Cubic Er2CoS4 from first principles

The starting structure is that of Lu2MnS4 (Fd-3m), with Lu replaced by Er, and Mn replaced by Co.

Method
VASP relaxed the atoms and the lattice in PBE, with PBE PAW potentials (S, Co, Er_3), a 520 eV cutoff, Gaussian smearing of 0.05 eV and 3×3×3 k-points along the computed cell's own vectors. The spins are collinear and spin–orbit coupling is left out, so no moment has an orbital part. An atom's moment is the part within a sphere round it, so the atoms' moments needn't add up to the cell's. In a test, such moments on V to Ni lay typically 0.2 to 0.4 μB from measured ordered moments. In a test, a search of spin orders like the one below ended with antiparallel spins for three in four known antiferromagnets, and with parallel ones for seven in eight ferromagnets.

Computing times, on virtual CPUs of a shared server
Method | k-points | Work | Runs | Total CPU time
PBE (VASP) | 3×3×3 | 1 cell of 28 atoms, relaxed | 7 | 3.5 h
A total includes any relaxation, mostly from another method's geometry, and further runs for band edges, spin states, other properties or references, whose cells and meshes can differ.

The 4f electrons of Er are frozen in the core, as in Er³⁺, so no computed moment includes theirs. By Hund's rules the free ion has 9 μB, from spin and orbit together, and a crystal's field can lower that. The PBE formation energy is against the pure elements, each relaxed by the same method. It includes the fitted corrections of Wang et al. (2021) that the Materials Project uses: −0.503 eV for each S. In a test on known compounds, such values lay typically 0.05 eV per atom from measured enthalpies, and over 0.18 in one case of ten. It doesn't show whether the crystal is stable against other compounds.

Structure
The crystal is cubic (Fd-3m). Its 28-atom cell in fractional coordinates:
a, b, c = 7.669, 7.669, 13.284 Å; α, β, γ = 73.22°, 106.78°, 120°
S 0.8125 0.1875 0.4375
S 0.3125 0.1874 0.4375
S 0.8126 0.6875 0.4375
S 0.3125 0.6875 0.4375
S 0.0624 0.4375 0.1875
S 0.5625 0.4375 0.1875
S 0.0625 0.9375 0.1875
S 0.5625 0.9376 0.1875
S 0.3125 0.6875 0.9375
S 0.8125 0.6874 0.9375
S 0.3126 0.1875 0.9375
S 0.8125 0.1875 0.9375
S 0.5624 0.9375 0.6875
S 0.0625 0.9375 0.6875
S 0.5625 0.4375 0.6875
S 0.0625 0.4376 0.6875
Co 0.75 0.25 0.25
Co 0.125 0.875 0.375
Co 0.25 0.75 0.75
Co 0.625 0.375 0.875
Er 0.1875 0.3125 0.0625
Er 0.4375 0.5625 0.3125
Er 0.1875 0.8125 0.0625
Er 0.6875 0.8125 0.0625
Er 0.6875 0.8125 0.5625
Er 0.9375 0.0625 0.8125
Er 0.6875 0.3125 0.5625
Er 0.1875 0.3125 0.5625

Spin moments in μB, without the 4f electrons of Er, in the same order of atoms:
PBE: 0.04 0.05 0.05 0.05 0.05 0.05 0.04 0.05 −0.04 −0.05 −0.05 −0.05 −0.05 −0.05 −0.04 −0.05 2.31 2.31 −2.31 −2.31 0.00 0.07 0.00 0.00 0.00 −0.07 0.00 0.00

Results
Property | Method and value
Net spin moment of the 28-atom cell, without the 4f electrons of Er | PBE gives 0.00 μB
Formation energy | PBE gives −1.731 eV/atom
Volume | PBE gives 22.79 Å³ per atom

In PBE the state given has antiparallel spins that cancel, and a gap at the computed k-points. Its spins started with sizes of 4 μB on Co. The cell was doubled to hold this order. The crystal was first relaxed from a start with parallel spins, and two other patterns of signs were then tried at that geometry. The lower lay 27 meV per atom of Co below the first state, so it was relaxed in its turn and is the one given. The first had parallel spins, with a net moment of 12.01 μB for this cell. An order that wasn't tried may lie lower. The relaxation kept the symmetry of the atoms and their starting spins. Any distortions of under 0.02 Å were then averaged out.